Relaxed structures: CdTe

In CdTe, one Cd atom in 16 was replaced by Ga, Ag or In. All runs used one cell of 32 atoms, in which the atoms and the lattice relaxed.

Ga substituting for Cd in CdTe (F-43m), 1 in 16, relaxed in PBE (GPAW):
{"group": "I-43m", "cell": {"a": 13.197}, "sites": [["Cd", "6b", 0, 0, 0.5], ["Cd", "24g", 0.0001, 0.2501, 0.2501], ["Ga", "2a", 0, 0, 0], ["Te", "8c", 0.1234, 0.1234, 0.1234], ["Te", "24g", 0.1249, 0.1249, 0.6252]]}

Ag substituting for Cd in CdTe (F-43m), 1 in 16, relaxed in PBE (GPAW):
{"group": "I-43m", "cell": {"a": 13.153}, "sites": [["Ag", "2a", 0, 0, 0], ["Cd", "6b", 0, 0, 0.5], ["Cd", "24g", 0.0024, 0.2487, 0.2487], ["Te", "8c", 0.1223, 0.1223, 0.1223], ["Te", "24g", 0.1249, 0.1249, 0.6258]]}

In substituting for Cd in CdTe (F-43m), 1 in 16, relaxed in PBE (GPAW):
{"group": "I-43m", "cell": {"a": 13.251}, "sites": [["Cd", "6b", 0, 0, 0.5], ["Cd", "24g", 0.0005, 0.2518, 0.7482], ["In", "2a", 0, 0, 0], ["Te", "8c", 0.1281, 0.1281, 0.1281], ["Te", "24g", 0.1243, 0.1243, 0.6254]]}
